Sr2Pd3 (Cmce)

The starting structure is a calculated one, made by putting other elements into a structure from the Materials Project or the Crystallography Open Database and relaxing it with the learned potential PET-OMat.

Structure relaxed by r2SCAN in our DFT code. Relaxed separately: PBEsol (our DFT code) and the machine-learned potential MACE-MPA-0.

Computing times, on virtual CPUs of a shared AMD EPYC server
Method | k-points | One run
r2SCAN (our DFT code) | 7×7×4 | 1.9 min on 1 CPU
r2SCAN (VASP) | 7×7×4 | not given
PBEsol (our DFT code) | 7×7×4 | 68 s on 1 CPU
r2SCAN+D3(BJ)-ATM (our DFT code) | 7×7×4 | 66 s on 1 CPU
TM (VASP) | 7×7×4 | not given
OFR2 (VASP) | 7×7×4 | not given
HSE06 (our DFT code) | 7×7×4 | 75 s on 8 CPUs
MACE-MPA-0 | n/a | under 1 s on 1 CPU
One run is the wall time to compute the 10-atom cell from scratch, at fixed geometry with those k-points, plus any analysis of its bands, orbitals and charges, which differs between methods.

The density of states is a broadened average over interpolated bands, and can be 20% or more from the value at the Fermi level itself.

Property | r2SCAN | PBEsol | MACE-MPA-0
Formation energy (eV/atom) | −0.654 | −0.588 | −0.627
Volume per atom (Å³) | 23.41 | 22.70 | 24.28
Bulk modulus (GPa) | n/a | 69 | 55
Density of states at E_F (states/eV per atom) | 0.24 | 0.28 | n/a
Shear modulus (GPa) | n/a | 26 | 23
Debye temperature from elasticity (K) | n/a | 225 | 214
Highest phonon at Γ (cm⁻¹) | n/a | 223 | 202

It has no band gap in r2SCAN. It has none in HSE06 either.

At 0 K, PBEsol finds no imaginary vibration at the zone centre.

The crystal is orthorhombic (Cmce). Its primitive cell in POSCAR format:
Sr2Pd3
1.0
2.7872 -5.0485 0
2.7872 5.0485 0
0 0 8.3195
Sr Pd
4 6
Direct
0.8454 0.1546 0.404
0.1546 0.8454 0.596
0.6546 0.3454 0.904
0.3454 0.6546 0.096
0 0 0
0.5 0.5 0.5
0.8479 0.6521 0.25
0.1521 0.3479 0.75
0.6521 0.8479 0.75
0.3479 0.1521 0.25